Relaxed structures: Rb2Pd3Se4

In Rb2Pd3Se4, every Se atom was replaced by S or Te. Each began in the structure of Rb2Pd3Se4, and the atoms and the lattice relaxed within its symmetry.

Rb2Pd3Se4 (Fddd), relaxed in PBE (VASP):
{"group": "Fddd", "origin": 2, "cell": {"a": 6.473, "b": 11.336, "c": 28.137}, "sites": [["Pd", "8a", 0.125, 0.125, 0.125], ["Pd", "16g", 0.125, 0.125, 0.3744], ["Rb", "16g", 0.125, 0.125, 0.5506], ["Se", "32h", 0.1212, 0.291, 0.0671]]}

Rb2Pd3S4 (Fddd), relaxed in PBE (VASP):
{"group": "Fddd", "origin": 2, "cell": {"a": 6.22, "b": 10.94, "c": 27.514}, "sites": [["Pd", "8b", 0.125, 0.125, 0.625], ["Pd", "16g", 0.125, 0.125, 0.3756], ["Rb", "16g", 0.125, 0.125, 0.0467], ["S", "32h", 0.1212, 0.2908, 0.5695]]}

Rb2Pd3Te4 (Fddd), relaxed in PBE (VASP):
{"group": "Fddd", "origin": 2, "cell": {"a": 6.91, "b": 11.987, "c": 28.907}, "sites": [["Pd", "8a", 0.125, 0.125, 0.125], ["Pd", "16g", 0.125, 0.125, 0.3738], ["Rb", "16g", 0.125, 0.125, 0.5547], ["Te", "32h", 0.1191, 0.2917, 0.0647]]}

Rb2Pd3Te4 (Fddd), held on the lattice of Rb2Pd3Se4, relaxed in PBE (VASP):
{"group": "Fddd", "origin": 2, "cell": {"a": 6.473, "b": 11.335, "c": 28.14}, "sites": [["Pd", "8a", 0.125, 0.125, 0.125], ["Pd", "16g", 0.125, 0.125, 0.3737], ["Rb", "16g", 0.125, 0.125, 0.5556], ["Te", "32h", 0.1174, 0.291, 0.0595]]}
